Relaxed structures: ScGaN2

One point defect at a time was put into ScGaN2: N vacancy (next to 2 Ga and 4 Sc); Ga vacancy. The perfect cell has 32 atoms. Its lattice was held, and the atoms relaxed.

ScGaN2 (C2/m), relaxed in r2SCAN:
{"group": "C2/m", "cell": {"a": 10.24, "b": 3.093, "c": 5.35, "beta": 99.06}, "sites": [["Ga", "4i", 0.1284, 0, 0.3747], ["N", "2a", 0, 0, 0], ["N", "2d", 0, 0.5, 0.5], ["N", "4i", 0.2462, 0.5, 0.2619], ["Sc", "4i", 0.1232, 0.5, 0.8653]]}

ScGaN2 (C2/m), relaxed in r2SCAN+D3(BJ)-ATM:
{"group": "C2/m", "cell": {"a": 10.216, "b": 3.086, "c": 5.336, "beta": 99.07}, "sites": [["Ga", "4i", 0.1281, 0, 0.3746], ["N", "2a", 0, 0, 0], ["N", "2d", 0, 0.5, 0.5], ["N", "4i", 0.2461, 0.5, 0.2619], ["Sc", "4i", 0.1234, 0.5, 0.8656]]}

A neutral N vacancy (next to 2 Ga and 4 Sc) in ScGaN2 (C2/m), 32-atom cell, relaxed in r2SCAN:
{"group": "P-1", "cell": {"a": 6.909, "b": 6.972, "c": 8.115, "alpha": 90.02, "beta": 114.61, "gamma": 107.8}, "sites": [["Ga", "2i", 0.0613, 0.7215, 0.0852], ["Ga", "2i", 0.0628, 0.2181, 0.5921], ["Ga", "2i", 0.4353, 0.0319, 0.6589], ["Ga", "2i", 0.4369, 0.5331, 0.1597], ["N", "1g", 0, 0.5, 0.5], ["N", "2i", 0.1247, 0.9395, 0.6832], ["N", "2i", 0.1277, 0.4514, 0.1812], ["N", "2i", 0.2546, 0.8812, 0.389], ["N", "2i", 0.2583, 0.3771, 0.8706], ["N", "2i", 0.3721, 0.3093, 0.5683], ["N", "2i", 0.3789, 0.8108, 0.0709], ["N", "2i", 0.4912, 0.2478, 0.2453], ["Sc", "2i", 0.1879, 0.6481, 0.7848], ["Sc", "2i", 0.1922, 0.152, 0.2923], ["Sc", "2i", 0.3115, 0.6016, 0.4654], ["Sc", "2i", 0.3151, 0.1024, 0.963]]}

A neutral N vacancy (next to 2 Ga and 4 Sc) in ScGaN2 (C2/m), 32-atom cell, relaxed in PBEsol:
{"group": "P-1", "cell": {"a": 6.887, "b": 6.958, "c": 8.074, "alpha": 89.97, "beta": 65.46, "gamma": 72.12}, "sites": [["Ga", "2i", 0.0613, 0.2774, 0.9134], ["Ga", "2i", 0.0627, 0.7814, 0.408], ["Ga", "2i", 0.4361, 0.4685, 0.8406], ["Ga", "2i", 0.4364, 0.9691, 0.3406], ["N", "1g", 0, 0.5, 0.5], ["N", "2i", 0.125, 0.0613, 0.3163], ["N", "2i", 0.1272, 0.5509, 0.8184], ["N", "2i", 0.2536, 0.1193, 0.6134], ["N", "2i", 0.2568, 0.6238, 0.1286], ["N", "2i", 0.3725, 0.6899, 0.4321], ["N", "2i", 0.3777, 0.1886, 0.9305], ["N", "2i", 0.4918, 0.7522, 0.7544], ["Sc", "2i", 0.1875, 0.3516, 0.2154], ["Sc", "2i", 0.1925, 0.8463, 0.7069], ["Sc", "2i", 0.3114, 0.3986, 0.5347], ["Sc", "2i", 0.3165, 0.8979, 0.0372]]}

A neutral N vacancy (next to 2 Ga and 4 Sc) in ScGaN2 (C2/m), 32-atom cell, relaxed in r2SCAN+D3(BJ)-ATM:
{"group": "P-1", "cell": {"a": 6.894, "b": 6.953, "c": 8.095, "alpha": 89.99, "beta": 65.38, "gamma": 72.2}, "sites": [["Ga", "2i", 0.0613, 0.2781, 0.9141], ["Ga", "2i", 0.0628, 0.7819, 0.4079], ["Ga", "2i", 0.4355, 0.968, 0.3412], ["Ga", "2i", 0.4367, 0.4671, 0.8406], ["N", "1g", 0, 0.5, 0.5], ["N", "2i", 0.1248, 0.0605, 0.317], ["N", "2i", 0.1276, 0.5491, 0.8189], ["N", "2i", 0.2544, 0.1191, 0.6119], ["N", "2i", 0.2578, 0.6231, 0.1291], ["N", "2i", 0.372, 0.6908, 0.4316], ["N", "2i", 0.3788, 0.1893, 0.9291], ["N", "2i", 0.4914, 0.7522, 0.7546], ["Sc", "2i", 0.1879, 0.3517, 0.2152], ["Sc", "2i", 0.1917, 0.8478, 0.7084], ["Sc", "2i", 0.3117, 0.3987, 0.5345], ["Sc", "2i", 0.3148, 0.8982, 0.0368]]}

A neutral Ga vacancy in ScGaN2 (C2/m), 32-atom cell, relaxed in r2SCAN:
31
Lattice="-5.12 -4.6395 -0.043 -4.2334 1.5465 -5.3194 6.0066 -1.5465 -5.2335" pbc="T T T"
Sc 0.442 -1.503 -9.831
N -0.988 -3.023 -9.267
Ga -2.359 -1.606 -8.61
N -3.936 -2.934 -7.853
N 1.192 -1.738 -7.829
Ga -0.207 -3.144 -7.394
Ga -0.026 -0.002 -7.267
N -6.546 -3.09 -6.691
N -1.42 -1.554 -6.685
N -1.346 -4.612 -6.564
Sc -2.838 -3.115 -6.036
Sc 2.3 -1.523 -6.031
Sc -2.838 0.013 -5.974
N -4.213 -1.526 -5.258
N 0.893 -0.014 -5.317
N 0.957 -3.106 -5.163
Sc -5.672 -3.099 -4.611
Sc -0.458 -1.578 -4.601
Sc -0.452 -4.653 -4.528
N -1.849 -0.09 -3.951
N -1.968 -3.086 -3.926
N 3.211 -1.53 -3.858
Ga -3.259 -1.461 -3.366
Ga -3.256 -4.644 -3.307
N -4.674 -3.145 -2.695
N 0.503 -1.541 -2.658
Ga -1.016 -3.07 -2.012
Ga -1.033 0.069 -2.03
N -2.291 -1.553 -1.431
Sc -3.73 -3.1 -0.688
N -0.07 0.004 -0.169

A neutral Ga vacancy in ScGaN2 (C2/m), 32-atom cell, relaxed in PBEsol:
31
Lattice="-5.1022 -4.6255 -0.0514 -4.2276 1.5418 -5.307 5.9769 -1.5418 -5.2042" pbc="T T T"
Sc 0.419 -1.498 -9.796
N -1 -3.021 -9.24
Ga -2.37 -1.607 -8.585
N -3.931 -2.932 -7.834
N 1.172 -1.721 -7.799
Ga -0.206 -3.139 -7.352
Ga -0.028 -0.004 -7.241
N -6.534 -3.082 -6.671
N -1.428 -1.547 -6.65
N -1.365 -4.604 -6.539
Sc -2.833 -3.104 -6.018
Sc 2.286 -1.518 -6.004
Sc -2.833 0.013 -5.955
N -4.212 -1.52 -5.257
N 0.885 -0.013 -5.284
N 0.934 -3.099 -5.16
Sc -5.662 -3.089 -4.602
Sc -0.468 -1.573 -4.584
Sc -0.464 -4.638 -4.513
N -1.963 -3.074 -3.927
N 3.19 -1.53 -3.852
N -1.851 -0.083 -3.948
Ga -3.262 -1.459 -3.36
Ga -3.254 -4.629 -3.309
N -4.656 -3.12 -2.693
N 0.492 -1.538 -2.644
Ga -1.004 -3.055 -1.993
Ga -1.027 0.062 -2.022
N -2.291 -1.547 -1.42
Sc -3.712 -3.092 -0.692
N -0.067 0.005 -0.162

A neutral Ga vacancy in ScGaN2 (C2/m), 32-atom cell, relaxed in r2SCAN+D3(BJ)-ATM:
31
Lattice="-5.108 -4.6291 -0.0424 -4.2231 1.543 -5.3041 5.9929 -1.543 -5.2193" pbc="T T T"
Sc 0.44 -1.499 -9.805
N -0.987 -3.018 -9.238
Ga -2.355 -1.603 -8.585
N -3.922 -2.93 -7.833
N 1.192 -1.729 -7.809
Ga -0.201 -3.138 -7.368
Ga -0.022 -0.002 -7.248
N -6.528 -3.083 -6.673
N -1.415 -1.55 -6.664
N -1.344 -4.604 -6.548
Sc -2.829 -3.108 -6.019
Sc 2.296 -1.519 -6.013
Sc -2.83 0.013 -5.956
N 0.892 -0.013 -5.298
N 0.952 -3.099 -5.154
N -4.205 -1.524 -5.247
Sc -5.66 -3.092 -4.598
Sc -0.459 -1.574 -4.588
Sc -0.452 -4.642 -4.515
N -1.963 -3.079 -3.916
N -1.848 -0.088 -3.939
N 3.201 -1.528 -3.849
Ga -3.254 -1.459 -3.355
Ga -3.25 -4.633 -3.3
N -4.662 -3.133 -2.686
N 0.5 -1.539 -2.65
Ga -1.009 -3.062 -2.002
Ga -1.029 0.067 -2.025
N -2.286 -1.549 -1.426
Sc -3.72 -3.094 -0.685
N -0.068 0.004 -0.166
